Relaxed structures: KBrCl2

Shear strain was applied to KBrCl2 between [1-100] and [0001]. The strain is the decrease of the right angle between them, in hundredths of a radian. Indices refer to the conventional cell of the ordered crystal (R-3m). Only the atoms relaxed in the strained cells.

KBrCl2 (R-3m), relaxed in r2SCAN (our DFT code):
{"group": "R-3m", "cell": {"a": 5.018, "c": 22.13}, "sites": [["Br", "3b", 0, 0, 0.5], ["Cl", "6c", 0, 0, 0.3911], ["K", "3a", 0, 0, 0]]}

KBrCl2 (R-3m), relaxed in vdW-DF2 (VASP) (doubtful: it relaxed to a cell whose proportions differ from the given one's by over 8%):
{"group": "R-3m", "cell": {"a": 4.865, "c": 23.418}, "sites": [["Br", "3b", 0, 0, 0.5], ["Cl", "6c", 0, 0, 0.3933], ["K", "3a", 0, 0, 0]]}

KBrCl2 (R-3m), relaxed in r2SCAN+rVV10 (our DFT code):
{"group": "R-3m", "cell": {"a": 4.911, "c": 22.214}, "sites": [["Br", "3b", 0, 0, 0.5], ["Cl", "6c", 0, 0, 0.3917], ["K", "3a", 0, 0, 0]]}

KBrCl2 (R-3m), relaxed in PBEsol0 (our DFT code):
{"group": "R-3m", "cell": {"a": 4.996, "c": 21.8}, "sites": [["Br", "3b", 0, 0, 0.5], ["Cl", "6c", 0, 0, 0.3912], ["K", "3a", 0, 0, 0]]}

KBrCl2 (R-3m), relaxed in LDA (CP2K):
{"group": "R-3m", "cell": {"a": 4.895, "c": 21.361}, "sites": [["Br", "3b", 0, 0, 0.5], ["Cl", "6c", 0, 0, 0.387], ["K", "3a", 0, 0, 0]]}

KBrCl2 (R-3m), +1.5% shear strain between [1-100] and [0001], relaxed in r2SCAN (our DFT code):
{"group": "C2/m", "cell": {"a": 8.692, "b": 5.018, "c": 7.884, "beta": 110.7}, "sites": [["Br", "2d", 0, 0.5, 0.5], ["Cl", "4i", 0.1114, 0.5, 0.8268], ["K", "2a", 0, 0, 0]]}

KBrCl2 (R-3m), +1.5% shear strain between [1-100] and [0001], relaxed in PBEsol (our DFT code):
{"group": "C2/m", "cell": {"a": 8.715, "b": 5.031, "c": 7.749, "beta": 111.15}, "sites": [["Br", "2d", 0, 0.5, 0.5], ["Cl", "4i", 0.1127, 0.5, 0.8313], ["K", "2a", 0, 0, 0]]}

KBrCl2 (R-3m), +1.5% shear strain between [1-100] and [0001], relaxed in vdW-DF2 (VASP) (doubtful: it relaxed to a cell whose proportions differ from the given one's by over 8%):
{"group": "C2/m", "cell": {"a": 8.426, "b": 4.865, "c": 8.258, "beta": 109.02}, "sites": [["Br", "2d", 0, 0.5, 0.5], ["Cl", "4i", 0.1095, 0.5, 0.8199], ["K", "2a", 0, 0, 0]]}

KBrCl2 (R-3m), +1.5% shear strain between [1-100] and [0001], relaxed in r2SCAN+rVV10 (our DFT code):
{"group": "C2/m", "cell": {"a": 8.506, "b": 4.911, "c": 7.889, "beta": 110.2}, "sites": [["Br", "2d", 0, 0.5, 0.5], ["Cl", "4i", 0.111, 0.5, 0.825], ["K", "2a", 0, 0, 0]]}

KBrCl2 (R-3m), +1.5% shear strain between [1-100] and [0001], relaxed in PBEsol0 (our DFT code):
{"group": "C2/m", "cell": {"a": 8.653, "b": 4.996, "c": 7.779, "beta": 110.9}, "sites": [["Br", "2d", 0, 0.5, 0.5], ["Cl", "4i", 0.111, 0.5, 0.8263], ["K", "2a", 0, 0, 0]]}

KBrCl2 (R-3m), +1.5% shear strain between [1-100] and [0001], relaxed in HSE06 (our DFT code):
{"group": "C2/m", "cell": {"a": 8.772, "b": 5.065, "c": 7.919, "beta": 110.81}, "sites": [["Br", "2d", 0, 0.5, 0.5], ["Cl", "4i", 0.1098, 0.5, 0.8227], ["K", "2a", 0, 0, 0]]}

KBrCl2 (R-3m), +1.5% shear strain between [1-100] and [0001], relaxed in LDA (CP2K):
{"group": "C2/m", "cell": {"a": 8.479, "b": 4.895, "c": 7.621, "beta": 110.91}, "sites": [["Br", "2d", 0, 0.5, 0.5], ["Cl", "4i", 0.1153, 0.5, 0.8388], ["K", "2a", 0, 0, 0]]}

KBrCl2 (R-3m), +3% shear strain between [1-100] and [0001], relaxed in r2SCAN (our DFT code):
{"group": "C2/m", "cell": {"a": 8.693, "b": 5.018, "c": 7.844, "beta": 109.95}, "sites": [["Br", "2d", 0, 0.5, 0.5], ["Cl", "4i", 0.1139, 0.5, 0.8266], ["K", "2a", 0, 0, 0]]}

KBrCl2 (R-3m), +3% shear strain between [1-100] and [0001], relaxed in PBEsol (our DFT code):
{"group": "C2/m", "cell": {"a": 8.716, "b": 5.031, "c": 7.709, "beta": 110.41}, "sites": [["Br", "2d", 0, 0.5, 0.5], ["Cl", "4i", 0.1148, 0.5, 0.8311], ["K", "2a", 0, 0, 0]]}

KBrCl2 (R-3m), +3% shear strain between [1-100] and [0001], relaxed in vdW-DF2 (VASP):
{"group": "C2/m", "cell": {"a": 8.427, "b": 4.865, "c": 8.218, "beta": 108.25}, "sites": [["Br", "2d", 0, 0.5, 0.5], ["Cl", "4i", 0.1124, 0.5, 0.8197], ["K", "2a", 0, 0, 0]]}

KBrCl2 (R-3m), +3% shear strain between [1-100] and [0001], relaxed in r2SCAN+rVV10 (our DFT code):
{"group": "C2/m", "cell": {"a": 8.507, "b": 4.911, "c": 7.85, "beta": 109.45}, "sites": [["Br", "2d", 0, 0.5, 0.5], ["Cl", "4i", 0.1136, 0.5, 0.8248], ["K", "2a", 0, 0, 0]]}

KBrCl2 (R-3m), +3% shear strain between [1-100] and [0001], relaxed in PBEsol0 (our DFT code):
{"group": "C2/m", "cell": {"a": 8.654, "b": 4.996, "c": 7.739, "beta": 110.15}, "sites": [["Br", "2d", 0, 0.5, 0.5], ["Cl", "4i", 0.1132, 0.5, 0.8261], ["K", "2a", 0, 0, 0]]}

KBrCl2 (R-3m), +3% shear strain between [1-100] and [0001], relaxed in HSE06 (our DFT code):
{"group": "C2/m", "cell": {"a": 8.773, "b": 5.065, "c": 7.879, "beta": 110.06}, "sites": [["Br", "2d", 0, 0.5, 0.5], ["Cl", "4i", 0.112, 0.5, 0.8225], ["K", "2a", 0, 0, 0]]}

KBrCl2 (R-3m), +3% shear strain between [1-100] and [0001], relaxed in LDA (CP2K):
{"group": "C2/m", "cell": {"a": 8.48, "b": 4.895, "c": 7.582, "beta": 110.16}, "sites": [["Br", "2d", 0, 0.5, 0.5], ["Cl", "4i", 0.1177, 0.5, 0.8386], ["K", "2a", 0, 0, 0]]}

KBrCl2 (R-3m), +4.5% shear strain between [1-100] and [0001], relaxed in r2SCAN (our DFT code):
{"group": "C2/m", "cell": {"a": 8.694, "b": 5.018, "c": 7.804, "beta": 109.2}, "sites": [["Br", "2d", 0, 0.5, 0.5], ["Cl", "4i", 0.1162, 0.5, 0.8263], ["K", "2a", 0, 0, 0]]}

KBrCl2 (R-3m), +4.5% shear strain between [1-100] and [0001], relaxed in PBEsol (our DFT code):
{"group": "C2/m", "cell": {"a": 8.717, "b": 5.031, "c": 7.67, "beta": 109.66}, "sites": [["Br", "2d", 0, 0.5, 0.5], ["Cl", "4i", 0.117, 0.5, 0.8308], ["K", "2a", 0, 0, 0]]}

KBrCl2 (R-3m), +4.5% shear strain between [1-100] and [0001], relaxed in vdW-DF2 (VASP):
{"group": "C2/m", "cell": {"a": 8.428, "b": 4.865, "c": 8.179, "beta": 107.48}, "sites": [["Br", "2d", 0, 0.5, 0.5], ["Cl", "4i", 0.1153, 0.5, 0.8194], ["K", "2a", 0, 0, 0]]}

KBrCl2 (R-3m), +4.5% shear strain between [1-100] and [0001], relaxed in r2SCAN+rVV10 (our DFT code):
{"group": "C2/m", "cell": {"a": 8.509, "b": 4.911, "c": 7.811, "beta": 108.69}, "sites": [["Br", "2d", 0, 0.5, 0.5], ["Cl", "4i", 0.1162, 0.5, 0.8245], ["K", "2a", 0, 0, 0]]}

KBrCl2 (R-3m), +4.5% shear strain between [1-100] and [0001], relaxed in PBEsol0 (our DFT code):
{"group": "C2/m", "cell": {"a": 8.655, "b": 4.996, "c": 7.699, "beta": 109.4}, "sites": [["Br", "2d", 0, 0.5, 0.5], ["Cl", "4i", 0.1154, 0.5, 0.8259], ["K", "2a", 0, 0, 0]]}

KBrCl2 (R-3m), +4.5% shear strain between [1-100] and [0001], relaxed in HSE06 (our DFT code):
{"group": "C2/m", "cell": {"a": 8.774, "b": 5.065, "c": 7.838, "beta": 109.31}, "sites": [["Br", "2d", 0, 0.5, 0.5], ["Cl", "4i", 0.1141, 0.5, 0.8223], ["K", "2a", 0, 0, 0]]}

KBrCl2 (R-3m), +4.5% shear strain between [1-100] and [0001], relaxed in LDA (CP2K):
{"group": "C2/m", "cell": {"a": 8.481, "b": 4.895, "c": 7.543, "beta": 109.41}, "sites": [["Br", "2d", 0, 0.5, 0.5], ["Cl", "4i", 0.1201, 0.5, 0.8383], ["K", "2a", 0, 0, 0]]}
